Relaxed structures: Al3NP2

In Al3NP2, one N atom in 4 was replaced by C, O or Si. All runs used one cell of 24 atoms, in which the atoms and the lattice relaxed.

C substituting for N in Al3NP2 (C222), 1 in 4, relaxed in PBEsol (VASP):
24
Lattice="4.9939 -5.115 0.0013 -5.0655 -5.1852 -0.001 -2.5167 -0.0173 -7.6867" pbc="T T T"
P -5.086 -5.203 -7.65
P -0.022 -5.131 -7.649
P -2.509 -2.576 -7.647
Al -1.141 -6.602 -6.232
Al -3.968 -3.772 -6.193
Al 1.052 -3.693 -6.188
Al -1.084 -1.421 -6.149
N -0.073 -7.732 -5.051
P -2.532 -5.197 -5.02
P 2.461 -5.102 -5.008
N 0.001 -2.568 -5.012
Al -1.305 -8.726 -3.852
Al 1.198 -6.741 -3.861
Al -1.275 -3.563 -3.854
Al -3.828 -6.755 -3.845
N -2.569 -7.741 -2.667
P -0.037 -5.148 -2.665
C -2.534 -2.592 -2.672
P -5.065 -5.186 -2.638
Al -1.498 -6.566 -1.519
Al -3.605 -3.765 -1.519
Al 1.422 -3.727 -1.51
Al -1.459 -1.427 -1.512
P -0.082 -7.741 -0.012

O substituting for N in Al3NP2 (C222), 1 in 4, relaxed in PBEsol (VASP):
24
Lattice="5.1375 -5.0662 -0.0003 -5.1356 -5.0644 0.0005 -2.5677 0.0006 -7.6162" pbc="T T T"
P -2.607 -7.572 -7.609
P -2.525 -2.56 -7.598
Al -1.146 -6.445 -6.156
Al -4.03 -3.66 -6.154
Al 1.125 -3.694 -6.15
Al -1.085 -1.394 -6.149
N -0.037 -7.601 -5.015
P 2.574 -5.098 -4.958
P -2.574 -5.034 -4.95
N 0.035 -2.53 -4.995
Al 1.209 -6.632 -3.858
Al -1.3 -8.552 -3.816
Al -3.835 -6.647 -3.809
Al -1.214 -3.495 -3.846
P -5.132 -5.059 -2.678
N -2.568 -7.601 -2.629
P -0.001 -5.069 -2.631
O -2.558 -2.532 -2.588
Al -1.478 -6.453 -1.474
Al 1.475 -3.684 -1.471
Al -3.754 -3.667 -1.423
Al -1.367 -1.385 -1.416
P 2.575 -5.09 -0.008
P -2.574 -5.042 -0.011

Si substituting for N in Al3NP2 (C222), 1 in 4, relaxed in PBEsol (VASP):
24
Lattice="5.1821 -5.1494 0.0004 -5.1869 -5.1541 -0.0011 -2.5933 -0.0017 -7.8531" pbc="T T T"
P -5.175 -5.235 -7.784
P -0.017 -5.075 -7.761
P -2.454 -2.637 -7.711
Al -1.234 -6.595 -6.458
Al 1.171 -3.663 -6.362
Al -4.086 -3.75 -6.346
Al -1.042 -1.443 -6.234
N -0.138 -7.734 -5.275
P -2.605 -5.197 -5.168
P 2.599 -5.105 -5.197
N 0.14 -2.569 -5.148
Al 1.067 -6.625 -4.215
Al -1.079 -3.689 -4.16
Al -1.337 -8.704 -3.952
Al -3.861 -6.75 -3.914
P -5.208 -5.168 -2.767
N -2.606 -7.73 -2.725
P 0.011 -5.156 -2.714
Si -2.589 -2.555 -2.66
Al -1.533 -6.528 -1.582
Al 1.507 -3.754 -1.521
Al -3.969 -3.954 -1.231
Al -1.189 -1.231 -1.152
P -0.139 -7.666 -0.06
